Orthorhombic V4Pd3Pt from first principles

V4Pd3Pt was modelled from TiPt (Pmma) by replacing 75% of the Pt by Pd in an ordered pattern, then replacing Ti by V.

We optimised the atoms and lattice with plane-wave r2SCAN in VASP, keeping the symmetry. For comparison we relaxed it with PBEsol (VASP), the machine-learned potential MACE-MPA-0 and SOGGA (VASP).

Computing times, on virtual CPUs of a shared Intel Xeon server
Method | k-points | One run
r2SCAN (VASP) | 9×9×9 | 2.1 min on 8 CPUs
PBEsol (VASP) | 9×9×9 | 3.7 min on 2 CPUs
SOGGA (VASP) | 9×9×9 | 2.8 min on 2 CPUs
MACE-MPA-0 | n/a | under 1 s on 1 CPU
One run is the wall time to compute the 8-atom cell from scratch, at fixed geometry with those k-points, plus any analysis of its bands, orbitals and charges, which differs between methods.

SOGGA is a GGA for solids, which keeps the gradient expansion to second order. The density of states is a broadened average over interpolated bands, and can be 20% or more from the value at the Fermi level itself.

The crystal is orthorhombic (Fmm2). Its primitive cell in extended XYZ format, in Å:
8
Lattice="-4.363 2.6718 0 4.363 2.6718 0 0 -2.6718 -4.795" pbc="T T T"
V -1.091 -0.012 -3.986
V 3.272 0.012 -3.986
V 1.091 2.672 -0.808
V -3.272 2.672 -0.808
Pt -1.091 1.336 -1.531
Pd 3.272 1.336 -1.576
Pd -3.266 1.336 -3.243
Pd 1.084 1.336 -3.243

At 0 K, MACE-MPA-0 finds no imaginary vibration in a supercell of 64 atoms.

Property | Method and value
Formation energy (eV/atom) | r2SCAN gives −0.280, PBEsol gives −0.300, MACE-MPA-0 gives −0.268, SOGGA gives −0.303
Volume per atom (Å³) | r2SCAN gives 13.97, PBEsol gives 13.67, MACE-MPA-0 gives 14.27, SOGGA gives 13.56
Bulk modulus (GPa) | MACE-MPA-0 gives 170
Density of states at E_F (states/eV per atom) | r2SCAN gives 1.16, PBEsol gives 1.17, SOGGA gives 1.15

It has no band gap in r2SCAN, and the states at the Fermi level are mainly V d.